Relaxed structures: ZrTa2Ru

In ZrTa2Ru, every Ta atom was replaced by Ti or Hf. Each began in the structure of ZrTa2Ru, and the atoms and the lattice relaxed within its symmetry.

ZrTa2Ru (P4mm), relaxed in PBEsol (our DFT code):
{"group": "P4mm", "cell": {"a": 3.202, "c": 6.765}, "sites": [["Ru", "1b", 0.5, 0.5, 0.25], ["Ta", "1a", 0, 0, 0.4756], ["Ta", "1b", 0.5, 0.5, 0.7282], ["Zr", "1a", 0, 0, 0]]}

ZrTa2Ru (P4mm), relaxed in LDA (GPAW):
{"group": "P4mm", "cell": {"a": 3.18, "c": 6.669}, "sites": [["Ru", "1b", 0.5, 0.5, 0.249], ["Ta", "1a", 0, 0, 0.4768], ["Ta", "1b", 0.5, 0.5, 0.7287], ["Zr", "1a", 0, 0, 0.9993]]}

ZrTa2Ru (P4mm), relaxed in optPBE-vdW (VASP):
{"group": "P4mm", "cell": {"a": 3.242, "c": 6.877}, "sites": [["Ru", "1b", 0.5, 0.5, 0.2506], ["Ta", "1a", 0, 0, 0.4752], ["Ta", "1b", 0.5, 0.5, 0.7278], ["Zr", "1a", 0, 0, 0.0002]]}

ZrTa2Ru (P4mm), relaxed in r2SCAN+SOC (our DFT code):
{"group": "P4mm", "cell": {"a": 3.213, "c": 6.886}, "sites": [["Ru", "1b", 0.5, 0.5, 0.2522], ["Ta", "1a", 0, 0, 0.4731], ["Ta", "1b", 0.5, 0.5, 0.7271], ["Zr", "1a", 0, 0, 0.0014]]}

ZrTa2Ru (P4mm), relaxed in HSE06 (our DFT code):
{"group": "P4mm", "cell": {"a": 3.194, "c": 6.964}, "sites": [["Ru", "1b", 0.5, 0.5, 0.2522], ["Ta", "1a", 0, 0, 0.4698], ["Ta", "1b", 0.5, 0.5, 0.7277], ["Zr", "1a", 0, 0, 0.004]]}

ZrTi2Ru (P4mm), relaxed in PBEsol (our DFT code):
{"group": "P4mm", "cell": {"a": 3.119, "c": 6.877}, "sites": [["Ru", "1b", 0.5, 0.5, 0.2582], ["Ti", "1a", 0, 0, 0.4644], ["Ti", "1b", 0.5, 0.5, 0.7236], ["Zr", "1a", 0, 0, 0.0076]]}

ZrTi2Ru (P4mm), relaxed in optPBE-vdW (VASP):
{"group": "P4mm", "cell": {"a": 3.161, "c": 6.975}, "sites": [["Ru", "1b", 0.5, 0.5, 0.2587], ["Ti", "1a", 0, 0, 0.4643], ["Ti", "1b", 0.5, 0.5, 0.7235], ["Zr", "1a", 0, 0, 0.0072]]}

ZrTi2Ru (P4mm), relaxed in r2SCAN+SOC (our DFT code):
{"group": "P4mm", "cell": {"a": 3.148, "c": 6.967}, "sites": [["Ru", "1b", 0.5, 0.5, 0.2586], ["Ti", "1a", 0, 0, 0.4623], ["Ti", "1b", 0.5, 0.5, 0.7241], ["Zr", "1a", 0, 0, 0.0088]]}

ZrTi2Ru (P4mm), relaxed in HSE06 (our DFT code):
{"group": "P4mm", "cell": {"a": 3.129, "c": 7.012}, "sites": [["Ru", "1b", 0.5, 0.5, 0.2575], ["Ti", "1a", 0, 0, 0.4612], ["Ti", "1b", 0.5, 0.5, 0.7242], ["Zr", "1a", 0, 0, 0.0108]]}

ZrHf2Ru (P4mm), relaxed in PBEsol (our DFT code):
{"group": "P4mm", "cell": {"a": 3.226, "c": 7.335}, "sites": [["Hf", "1a", 0, 0, 0.456], ["Hf", "1b", 0.5, 0.5, 0.7364], ["Ru", "1b", 0.5, 0.5, 0.2415], ["Zr", "1a", 0, 0, 0.0199]]}

ZrHf2Ru (P4mm), relaxed in LDA (GPAW):
{"group": "P4mm", "cell": {"a": 3.196, "c": 7.241}, "sites": [["Hf", "1a", 0, 0, 0.457], ["Hf", "1b", 0.5, 0.5, 0.7364], ["Ru", "1b", 0.5, 0.5, 0.2414], ["Zr", "1a", 0, 0, 0.0191]]}

ZrHf2Ru (P4mm), relaxed in optPBE-vdW (VASP):
{"group": "P4mm", "cell": {"a": 3.269, "c": 7.448}, "sites": [["Hf", "1a", 0, 0, 0.4553], ["Hf", "1b", 0.5, 0.5, 0.7363], ["Ru", "1b", 0.5, 0.5, 0.2424], ["Zr", "1a", 0, 0, 0.0198]]}

ZrHf2Ru (P4mm), relaxed in r2SCAN+SOC (our DFT code):
{"group": "P4mm", "cell": {"a": 3.257, "c": 7.421}, "sites": [["Hf", "1a", 0, 0, 0.4544], ["Hf", "1b", 0.5, 0.5, 0.7362], ["Ru", "1b", 0.5, 0.5, 0.2426], ["Zr", "1a", 0, 0, 0.0206]]}

ZrHf2Ru (P4mm), relaxed in HSE06 (our DFT code):
{"group": "P4mm", "cell": {"a": 3.252, "c": 7.487}, "sites": [["Hf", "1a", 0, 0, 0.4535], ["Hf", "1b", 0.5, 0.5, 0.7368], ["Ru", "1b", 0.5, 0.5, 0.2406], ["Zr", "1a", 0, 0, 0.0229]]}

ZrHf2Ru (P4mm), held on the lattice of ZrTa2Ru, relaxed in r2SCAN (our DFT code):
{"group": "P4mm", "cell": {"a": 3.215, "c": 6.878}, "sites": [["Hf", "1a", 0, 0, 0.4613], ["Hf", "1b", 0.5, 0.5, 0.7372], ["Ru", "1b", 0.5, 0.5, 0.241], ["Zr", "1a", 0, 0, 0.0143]]}

ZrHf2Ru (P4mm), held on the lattice of ZrTa2Ru, relaxed in PBEsol (our DFT code):
{"group": "P4mm", "cell": {"a": 3.202, "c": 6.765}, "sites": [["Hf", "1a", 0, 0, 0.4631], ["Hf", "1b", 0.5, 0.5, 0.7376], ["Ru", "1b", 0.5, 0.5, 0.2404], ["Zr", "1a", 0, 0, 0.0127]]}

ZrHf2Ru (P4mm), held on the lattice of ZrTa2Ru, relaxed in optPBE-vdW (VASP):
{"group": "P4mm", "cell": {"a": 3.242, "c": 6.877}, "sites": [["Hf", "1a", 0, 0, 0.462], ["Hf", "1b", 0.5, 0.5, 0.7374], ["Ru", "1b", 0.5, 0.5, 0.2411], ["Zr", "1a", 0, 0, 0.0132]]}

ZrHf2Ru (P4mm), held on the lattice of ZrTa2Ru, relaxed in r2SCAN+SOC (our DFT code):
{"group": "P4mm", "cell": {"a": 3.213, "c": 6.886}, "sites": [["Hf", "1a", 0, 0, 0.4613], ["Hf", "1b", 0.5, 0.5, 0.7371], ["Ru", "1b", 0.5, 0.5, 0.2412], ["Zr", "1a", 0, 0, 0.0142]]}

ZrHf2Ru (P4mm), held on the lattice of ZrTa2Ru, relaxed in HSE06 (our DFT code):
{"group": "P4mm", "cell": {"a": 3.194, "c": 6.963}, "sites": [["Hf", "1a", 0, 0, 0.4598], ["Hf", "1b", 0.5, 0.5, 0.7376], ["Ru", "1b", 0.5, 0.5, 0.2397], ["Zr", "1a", 0, 0, 0.0168]]}
